Relaxed structures: CoAuSn4

Films of CoAuSn4 with (101) faces were cut to different thicknesses. Each has the bulk's composition, and bare surfaces. Indices refer to the conventional cell of the ordered crystal (P4/mmm). On the cubic axes of the simpler crystal in which Co and Au aren't told apart, (101) is of the type {111}. The in-plane lattice was held at the bulk's, and all atoms relaxed.

The (101) surface of CoAuSn4 (P4/mmm), 3.7 Å film, relaxed in r2SCAN:
6
Lattice="7.9933 0 0 0 4.4792 0 0 0 14.999" pbc="T T F"
Sn 4.411 2.24 6.483
Sn 7.925 0 6.836
Co 5.495 0 7.499
Au 1.499 2.24 7.499
Sn 3.066 0 8.163
Sn 6.58 2.24 8.516

The (101) surface of CoAuSn4 (P4/mmm), 3.7 Å film, relaxed in PBEsol:
6
Lattice="7.9638 0 0 0 4.4525 0 0 0 14.999" pbc="T T F"
Sn 4.385 2.226 6.496
Sn 7.9 0 6.833
Co 5.475 0 7.499
Au 1.493 2.226 7.499
Sn 3.05 0 8.166
Sn 6.566 2.226 8.503

The (101) surface of CoAuSn4 (P4/mmm), 3.7 Å film, relaxed in r2SCAN+rVV10:
6
Lattice="7.9519 0 0 0 4.4595 0 0 0 14.999" pbc="T T F"
Sn 4.379 2.23 6.491
Sn 7.888 0 6.818
Co 5.467 0 7.499
Au 1.491 2.23 7.499
Sn 3.046 0 8.181
Sn 6.554 2.23 8.508

The (101) surface of CoAuSn4 (P4/mmm), 7.4 Å film, relaxed in r2SCAN:
12
Lattice="7.9933 0 0 0 4.4792 0 0 0 18.6904" pbc="T T F"
Sn 7.939 0 6.543
Sn 4.348 2.24 6.56
Au 1.49 2.24 7.484
Co 5.559 0 7.722
Sn 6.744 2.24 8.329
Sn 3.029 0 8.355
Sn 5.464 0 10.335
Sn 1.749 2.24 10.361
Co 2.934 0 10.968
Au 7.003 2.24 11.206
Sn 0.554 0 12.148
Sn 4.145 2.24 12.131

The (101) surface of CoAuSn4 (P4/mmm), 7.4 Å film, relaxed in PBEsol:
12
Lattice="7.9638 0 0 0 4.4525 0 0 0 18.6904" pbc="T T F"
Sn 0.005 0 6.579
Sn 4.532 2.226 6.633
Au 1.62 2.226 7.304
Co 5.667 0 7.786
Sn 3.083 0 8.316
Sn 6.873 2.226 8.479
Sn 1.589 2.226 10.211
Sn 5.378 0 10.374
Co 2.795 0 10.904
Au 6.841 2.226 11.387
Sn 0.492 0 12.111
Sn 3.93 2.226 12.057

The (101) surface of CoAuSn4 (P4/mmm), 7.4 Å film, relaxed in r2SCAN+rVV10:
12
Lattice="7.9519 0 0 0 4.4595 0 0 0 18.6904" pbc="T T F"
Sn 7.906 0 6.545
Sn 4.346 2.23 6.57
Au 1.498 2.23 7.472
Co 5.542 0 7.728
Sn 3.018 0 8.357
Sn 6.729 2.23 8.352
Sn 5.431 0 10.333
Sn 1.72 2.23 10.338
Co 2.907 0 10.962
Au 6.951 2.23 11.218
Sn 0.543 0 12.145
Sn 4.103 2.23 12.12

The (101) surface of CoAuSn4 (P4/mmm), 11.1 Å film, relaxed in r2SCAN:
18
Lattice="7.9933 0 0 0 4.4792 0 0 0 22.3819" pbc="T T F"
Sn 7.908 0 6.481
Sn 4.343 2.24 6.562
Au 1.478 2.24 7.462
Co 5.537 0 7.668
Sn 6.758 2.24 8.326
Sn 3.009 0 8.383
Sn 5.47 0 10.222
Sn 1.781 2.24 10.315
Co 2.998 0 11.191
Au 6.994 2.24 11.191
Sn 4.214 2.24 12.067
Sn 0.525 0 12.16
Sn 2.986 0 13.999
Sn 7.23 2.24 14.056
Co 0.458 0 14.714
Au 4.517 2.24 14.92
Sn 1.652 2.24 15.82
Sn 6.081 0 15.901

The (101) surface of CoAuSn4 (P4/mmm), 11.1 Å film, relaxed in PBEsol:
18
Lattice="7.9638 0 0 0 4.4525 0 0 0 22.3819" pbc="T T F"
Sn 7.904 0 6.517
Sn 4.38 2.226 6.602
Au 1.51 2.226 7.444
Co 5.544 0 7.676
Sn 3.014 0 8.395
Sn 6.778 2.226 8.373
Sn 5.449 0 10.23
Sn 1.78 2.226 10.302
Co 2.986 0 11.191
Au 6.968 2.226 11.191
Sn 4.193 2.226 12.08
Sn 0.524 0 12.152
Sn 2.959 0 13.987
Sn 7.159 2.226 14.009
Co 0.428 0 14.705
Au 4.463 2.226 14.938
Sn 1.593 2.226 15.779
Sn 6.033 0 15.865

The (101) surface of CoAuSn4 (P4/mmm), 11.1 Å film, relaxed in r2SCAN+rVV10:
18
Lattice="7.9519 0 0 0 4.4595 0 0 0 22.3819" pbc="T T F"
Sn 7.878 0 6.495
Sn 4.325 2.23 6.579
Au 1.479 2.23 7.471
Co 5.512 0 7.676
Sn 6.733 2.23 8.343
Sn 2.993 0 8.399
Sn 5.448 0 10.227
Sn 1.768 2.23 10.316
Co 2.982 0 11.191
Au 6.958 2.23 11.191
Sn 4.196 2.23 12.066
Sn 0.516 0 12.155
Sn 2.971 0 13.983
Sn 7.183 2.23 14.038
Co 0.452 0 14.706
Au 4.485 2.23 14.911
Sn 1.639 2.23 15.803
Sn 6.037 0 15.887

The (101) surface of CoAuSn4 (P4/mmm), 14.8 Å film, relaxed in r2SCAN:
24
Lattice="7.9933 0 0 0 4.4792 0 0 0 26.0734" pbc="T T F"
Sn 7.935 0 6.487
Sn 4.362 2.24 6.56
Au 1.495 2.24 7.441
Co 5.554 0 7.656
Sn 6.781 2.24 8.319
Sn 3.015 0 8.361
Sn 5.477 0 10.213
Sn 1.782 2.24 10.32
Co 2.985 0 11.157
Au 7.002 2.24 11.159
Sn 4.238 2.24 12.055
Sn 0.496 0 12.188
Sn 3.001 0 13.885
Sn 7.252 2.24 14.018
Co 0.512 0 14.916
Au 4.488 2.24 14.914
Sn 1.715 2.24 15.754
Sn 6.013 0 15.86
Sn 0.482 0 17.712
Sn 4.709 2.24 17.754
Co 5.937 0 18.417
Au 2.002 2.24 18.632
Sn 7.128 2.24 19.514
Sn 3.555 0 19.587

The (101) surface of CoAuSn4 (P4/mmm), 14.8 Å film, relaxed in PBEsol:
24
Lattice="7.9638 0 0 0 4.4525 0 0 0 26.0734" pbc="T T F"
Sn 7.931 0 6.53
Sn 4.409 2.226 6.617
Au 1.535 2.226 7.41
Co 5.572 0 7.683
Sn 3.026 0 8.379
Sn 6.813 2.226 8.387
Sn 5.452 0 10.237
Sn 1.747 2.226 10.297
Co 2.947 0 11.132
Au 6.96 2.226 11.209
Sn 4.195 2.226 12.04
Sn 0.496 0 12.202
Sn 2.988 0 13.871
Sn 7.253 2.226 14.034
Co 0.537 0 14.942
Au 4.488 2.226 14.865
Sn 5.996 0 15.836
Sn 1.737 2.226 15.777
Sn 0.458 0 17.694
Sn 4.635 2.226 17.686
Co 5.876 0 18.391
Au 1.949 2.226 18.663
Sn 3.517 0 19.543
Sn 7.039 2.226 19.456

The (101) surface of CoAuSn4 (P4/mmm), 14.8 Å film, relaxed in r2SCAN+rVV10:
24
Lattice="7.9519 0 0 0 4.4595 0 0 0 26.0734" pbc="T T F"
Sn 7.903 0 6.507
Sn 4.351 2.23 6.59
Au 1.5 2.23 7.452
Co 5.532 0 7.681
Sn 3.002 0 8.385
Sn 6.763 2.23 8.351
Sn 5.452 0 10.231
Sn 1.761 2.23 10.322
Co 2.962 0 11.16
Au 6.961 2.23 11.18
Sn 4.21 2.23 12.055
Sn 0.489 0 12.194
Sn 2.99 0 13.879
Sn 7.221 2.23 14.019
Co 0.517 0 14.914
Au 4.47 2.23 14.894
Sn 5.979 0 15.843
Sn 1.718 2.23 15.752
Sn 0.477 0 17.688
Sn 4.667 2.23 17.722
Co 5.899 0 18.393
Au 1.979 2.23 18.622
Sn 7.08 2.23 19.484
Sn 3.528 0 19.566
